Relaxed structures: Cu3AsS2Se2

In Cu3AsS2Se2, one As atom in 4 was replaced by Sb or W. All runs used one cell of 32 atoms, in which the atoms and the lattice relaxed.

Cu3AsS2Se2 (Fmm2), relaxed in HSE06:
{"group": "Fmm2", "cell": {"a": 7.637, "b": 7.771, "c": 10.776}, "sites": [["As", "4a", 0, 0, 0.5084], ["Cu", "4a", 0, 0, 0.9981], ["Cu", "8b", 0.25, 0.25, 0.2734], ["S", "8d", 0.2363, 0, 0.3853], ["Se", "8c", 0, 0.2474, 0.6346]]}

Sb substituting for As in Cu3AsS2Se2 (Fmm2), 1 in 4, relaxed in r2SCAN:
{"group": "Imm2", "cell": {"a": 7.733, "b": 15.251, "c": 10.864}, "sites": [["As", "2b", 0, 0.5, 0.9901], ["As", "4d", 0, 0.2512, 0.4921], ["Cu", "2a", 0, 0, 0.5022], ["Cu", "2b", 0, 0.5, 0.5049], ["Cu", "4d", 0, 0.251, 0.0014], ["Cu", "8e", 0.2462, 0.3734, 0.7312], ["Cu", "8e", 0.2493, 0.3739, 0.2223], ["S", "4d", 0, 0.1271, 0.6161], ["S", "4d", 0, 0.1301, 0.1258], ["S", "4d", 0, 0.374, 0.619], ["S", "4d", 0, 0.377, 0.1137], ["Sb", "2a", 0, 0, 0.9923], ["Se", "4c", 0.2334, 0.5, 0.3551], ["Se", "4c", 0.2445, 0, 0.3623], ["Se", "8e", 0.2446, 0.2476, 0.8633]]}

Sb substituting for As in Cu3AsS2Se2 (Fmm2), 1 in 4, relaxed in PBEsol:
{"group": "Imm2", "cell": {"a": 7.674, "b": 15.185, "c": 10.78}, "sites": [["As", "2b", 0, 0.5, 0.9902], ["As", "4d", 0, 0.2511, 0.4929], ["Cu", "2a", 0, 0, 0.5021], ["Cu", "2b", 0, 0.5, 0.5045], ["Cu", "4d", 0, 0.2507, 0.0009], ["Cu", "8e", 0.2468, 0.3735, 0.7312], ["Cu", "8e", 0.2491, 0.3742, 0.2226], ["S", "4d", 0, 0.1241, 0.6178], ["S", "4d", 0, 0.1328, 0.1274], ["S", "4d", 0, 0.3743, 0.1151], ["S", "4d", 0, 0.3768, 0.6207], ["Sb", "2a", 0, 0, 0.9932], ["Se", "4c", 0.2293, 0.5, 0.3534], ["Se", "4c", 0.24, 0, 0.3604], ["Se", "8e", 0.2408, 0.2475, 0.8613]]}

Sb substituting for As in Cu3AsS2Se2 (Fmm2), 1 in 4, relaxed in HSE06:
{"group": "Imm2", "cell": {"a": 7.8, "b": 15.341, "c": 10.857}, "sites": [["As", "2b", 0, 0.5, 0.9901], ["As", "4d", 0, 0.2515, 0.4921], ["Cu", "2a", 0, 0, 0.5008], ["Cu", "2b", 0, 0.5, 0.5031], ["Cu", "4d", 0, 0.2507, 0.0021], ["Cu", "8e", 0.2462, 0.3731, 0.7314], ["Cu", "8e", 0.249, 0.3737, 0.2222], ["S", "4d", 0, 0.1252, 0.1238], ["S", "4d", 0, 0.1328, 0.6132], ["S", "4d", 0, 0.3689, 0.616], ["S", "4d", 0, 0.3819, 0.1108], ["Sb", "2a", 0, 0, 0.9912], ["Se", "4c", 0.2395, 0.5, 0.3571], ["Se", "4c", 0.2472, 0.5, 0.865], ["Se", "8e", 0.2477, 0.2524, 0.367]]}

W substituting for As in Cu3AsS2Se2 (Fmm2), 1 in 4, relaxed in r2SCAN:
{"group": "Imm2", "cell": {"a": 7.727, "b": 15.218, "c": 10.778}, "sites": [["As", "2b", 0, 0.5, 0.9887], ["As", "4d", 0, 0.2489, 0.4922], ["Cu", "2a", 0, 0, 0.5036], ["Cu", "2b", 0, 0.5, 0.5034], ["Cu", "4d", 0, 0.2549, 0.9996], ["Cu", "8e", 0.2475, 0.3745, 0.7273], ["Cu", "8e", 0.2491, 0.3737, 0.2246], ["S", "4d", 0, 0.1242, 0.114], ["S", "4d", 0, 0.1245, 0.619], ["S", "4d", 0, 0.3739, 0.6154], ["S", "4d", 0, 0.3783, 0.119], ["Se", "4c", 0.2406, 0, 0.3611], ["Se", "4c", 0.2436, 0, 0.8686], ["Se", "8e", 0.244, 0.2489, 0.8617], ["W", "2a", 0, 0, 0.9998]]}

W substituting for As in Cu3AsS2Se2 (Fmm2), 1 in 4, relaxed in PBEsol:
{"group": "Imm2", "cell": {"a": 7.67, "b": 15.104, "c": 10.685}, "sites": [["As", "2b", 0, 0.5, 0.9885], ["As", "4d", 0, 0.2487, 0.4923], ["Cu", "2a", 0, 0, 0.503], ["Cu", "2b", 0, 0.5, 0.5021], ["Cu", "4d", 0, 0.2556, 0.9998], ["Cu", "8e", 0.2479, 0.3746, 0.7262], ["Cu", "8e", 0.2495, 0.3743, 0.2252], ["S", "4d", 0, 0.1227, 0.6206], ["S", "4d", 0, 0.1265, 0.1147], ["S", "4d", 0, 0.3754, 0.6159], ["S", "4d", 0, 0.3773, 0.1208], ["Se", "4c", 0.2381, 0, 0.3597], ["Se", "4c", 0.2438, 0, 0.8687], ["Se", "8e", 0.2412, 0.2492, 0.8602], ["W", "2a", 0, 0, 0.0025]]}

W substituting for As in Cu3AsS2Se2 (Fmm2), 1 in 4, relaxed in HSE06:
{"group": "Imm2", "cell": {"a": 7.791, "b": 15.294, "c": 10.818}, "sites": [["As", "2b", 0, 0.5, 0.9885], ["As", "4d", 0, 0.2498, 0.4913], ["Cu", "2a", 0, 0, 0.502], ["Cu", "2b", 0, 0.5, 0.5028], ["Cu", "4d", 0, 0.2547, 0.0002], ["Cu", "8e", 0.2468, 0.3734, 0.7293], ["Cu", "8e", 0.2484, 0.3741, 0.223], ["S", "4d", 0, 0.1218, 0.1144], ["S", "4d", 0, 0.1302, 0.615], ["S", "4d", 0, 0.3695, 0.6136], ["S", "4d", 0, 0.3821, 0.1149], ["Se", "4c", 0.24, 0, 0.8697], ["Se", "4c", 0.2474, 0, 0.3634], ["Se", "8e", 0.2497, 0.2476, 0.8651], ["W", "2a", 0, 0, 0.9997]]}
